NbWMoC3 (Amm2)

The starting structure is that of MoC (P-6m2), with 1/3 of the Mo replaced by W and 1/3 of the Mo replaced by Nb in one ordered arrangement.

Method
The geometry is from PBE (GPAW, 500 eV cutoff) under symmetry constraints. Values from the machine-learned potential PET-OMat-S follow a separate relaxation.

Computing times, on virtual CPUs of a shared server
Method | k-points | One run
PBE (GPAW) | 13×12×12 | 3.3 min on 4 CPUs
PET-OMat-S | n/a | under 1 s on 1 CPU
One run is the wall time to compute the 6-atom cell from scratch, at fixed geometry with those k-points, plus any analysis of its bands, orbitals and charges, which differs between methods.

The density of states is a broadened average over interpolated bands, and can be 20% or more from the value at the Fermi level itself. The formation energy's elemental references include diamond-cubic C.

Structure
The crystal is orthorhombic, Amm2 (No. 38), with a = 2.846 Å, b = 2.959 Å, c = 15.381 Å. Its sites are C 2b (1/2, 0, 0.8892), 2b (1/2, 0, 0.2260), 2b (1/2, 0, 0.5518); Nb 2a (0, 0, 0.6679); Mo 2a (0, 0, 0.3343); W 2a (0, 0, 0.9975).

Properties
Property | Method and value
Formation energy (eV/atom) | PBE gives −0.198, PET-OMat-S gives −0.199
Volume per atom (Å³) | PBE gives 10.80, PET-OMat-S gives 10.89
Bulk modulus (GPa) | PET-OMat-S gives 330
Density of states at E_F (states/eV per atom) | PBE gives 0.49

It has no band gap in PBE, and the states at the Fermi level are mainly Nb d, Mo d and W d.

Stability
At 0 K, PET-OMat-S finds no imaginary vibration in a supercell of 24 atoms.